Crystal record: Hg2ZnSTe2 (P3m1)

This crystal was built from Cd2ZnSTe2 (P3m1; itself made from CdTe by substitution) by replacing Cd by Hg.

Structure relaxed by PBE in the program VASP. Relaxed separately: the machine-learned potential PET-OMat-S.

Computing times, on virtual CPUs of a shared server
Method | k-points | One run
PBE (VASP) | 6×6×2 | 36 s on 1 CPU
PET-OMat-S | n/a | under 1 s on 1 CPU
One run is the wall time to compute the 6-atom cell from scratch, at fixed geometry with those k-points, plus any analysis of its bands, orbitals and charges, which differs between methods.

A machine-learned potential finds that this structure, once disturbed, distorts and gains at least 40 meV per atom. The formation energy's elemental references include the S8 molecule.

Trigonal, P3m1 (No. 156), with a = 4.430 Å, c = 10.987 Å
S 1b (1/3, 2/3, 0.0695)
Zn 1a (0, 0, 0.0186)
Hg 1c (2/3, 1/3, 0.6690), 1b (1/3, 2/3, 0.3038)
Te 1a (0, 0, 0.7764), 1c (2/3, 1/3, 0.4127)

Zn has 3 S at 2.62 and 1 Te at 2.66 Å.

Formation energy (eV/atom): PBE gives −0.204, PET-OMat-S gives −0.210
Volume per atom (Å³): PBE gives 31.12, PET-OMat-S gives 31.19
Bulk modulus (GPa): PET-OMat-S gives 39

It has no band gap in PBE. The force field Stillinger-Weber disagrees on the volume per atom, giving 28.15 Å³.

At 0 K, PET-OMat-S finds it unstable, with imaginary vibration in a supercell of 24 atoms (down to 28i cm⁻¹).